Relaxed structures: ZnO

A uniaxial stress strained ZnO along [1-100]. Positive strain is tensile. The atoms and the rest of the lattice relaxed, so that the only stress is the imposed one.

ZnO (P63mc), -1.6% uniaxial strain along [1-100], relaxed in PBE:
{"group": "Cmc2_1", "cell": {"a": 3.303, "b": 5.589, "c": 5.314}, "sites": [["O", "4a", 0, 0.3307, 0.6213], ["Zn", "4a", 0, 0.3321, 0.9984]]}

ZnO (P63mc), -0.8% uniaxial strain along [1-100], relaxed in PBE:
{"group": "Cmc2_1", "cell": {"a": 3.291, "b": 5.635, "c": 5.304}, "sites": [["O", "4a", 0, 0.332, 0.6208], ["Zn", "4a", 0, 0.3327, 0.9989]]}

ZnO (P63mc), +0.8% uniaxial strain along [1-100], relaxed in PBE:
{"group": "Cmc2_1", "cell": {"a": 3.268, "b": 5.726, "c": 5.283}, "sites": [["O", "4a", 0, 0.3346, 0.1198], ["Zn", "4a", 0, 0.3339, 0.4999]]}

ZnO (P63mc), +1.6% uniaxial strain along [1-100], relaxed in PBE:
{"group": "Cmc2_1", "cell": {"a": 3.257, "b": 5.771, "c": 5.271}, "sites": [["O", "4a", 0, 0.3357, 0.1192], ["Zn", "4a", 0, 0.3345, 0.5005]]}

ZnO (P63mc), +1.6% uniaxial strain along [1-100], other dimensions held, relaxed in PBE:
{"group": "Cmc2_1", "cell": {"a": 3.279, "b": 5.771, "c": 5.294}, "sites": [["O", "4a", 0, 0.335, 0.1194], ["Zn", "4a", 0, 0.3341, 0.5003]]}
